Computed properties of Mg2GeSe4 (I-42m)

The starting structure is a calculated one from the Alexandria database (agm002159700).

How was it computed?
Our DFT code relaxed the cell in r2SCAN, with our DFT code's soft PAW datasets, plane waves to 500 eV, Gaussian smearing of 0.02 eV. A copy was also relaxed with the hybrid HSE06 (our DFT code) and PBEsol (our DFT code).

Computing times, on virtual CPUs of a shared AMD EPYC server
Method | k-points | One run
r2SCAN (our DFT code) | 5×5×5 | 43 s on 1 CPU
PBEsol (our DFT code) | 5×5×5 | 22 s on 1 CPU
r2SCAN+SOC (our DFT code) | 5×5×5 | 88 s on 1 CPU
MS-PBEl (VASP) | 5×5×5 | not given
DD-r2SCANH (VASP) | 3×3×3 | not given
HSE06 (our DFT code) | 3×3×3 | 79 s on 1 CPU
One run is the wall time to compute the 7-atom cell from scratch, at fixed geometry with those k-points, plus any analysis of its bands, orbitals and charges, which differs between methods. One run of DD-r2SCANH (VASP) leaves out the run for its permittivity. Semilocal runs correct the energies, forces and stresses of HSE06 (our DFT code) for a coarse k-mesh, and a single run's time leaves them out.

The HSE06 k-mesh is coarse, which can put its gap about 0.05 eV off.

What does the calculation predict?
Property | Method and value
Band gap (eV) | r2SCAN gives 2.43, HSE06 gives 3.09, PBEsol gives 1.98
Formation energy (eV/atom) | r2SCAN gives −0.952, HSE06 gives −0.927, PBEsol gives −0.768
Volume per atom (Å³) | r2SCAN gives 27.68, HSE06 gives 27.86, PBEsol gives 27.05
Mean static permittivity | r2SCAN gives 7.4, PBEsol gives 8.3
Bulk modulus (GPa) | HSE06 gives 30, PBEsol gives 28
Harmonic-mean electron mass (m_e) | r2SCAN gives 0.741, HSE06 gives 0.709, PBEsol gives 0.723

In r2SCAN the gap is indirect; the valence edge is mainly Se p; the conduction edge is mainly Se p and Ge s. Local-orbital rev-vdW-DF2 in the program CP2K has no result, as it failed a test of convergence.

What is known of its stability?
At 0 K, r2SCAN finds no imaginary vibration at the zone centre.

Where are the atoms?
The crystal is tetragonal (I-42m). Its primitive cell in extended XYZ format, in Å:
7
Lattice="-3.0828 3.0828 5.0975 3.0828 -3.0828 5.0975 3.0828 3.0828 -5.0975" pbc="T T T"
Mg 3.083 0 2.549
Mg 0 3.083 2.549
Ge 0 0 0
Se -1.632 1.632 6.267
Se 1.632 1.632 3.928
Se 1.632 -1.632 6.267
Se 1.45 1.45 -1.169

Mg has 4 Se at 2.58 Å; Ge has 4 Se at 2.36 Å.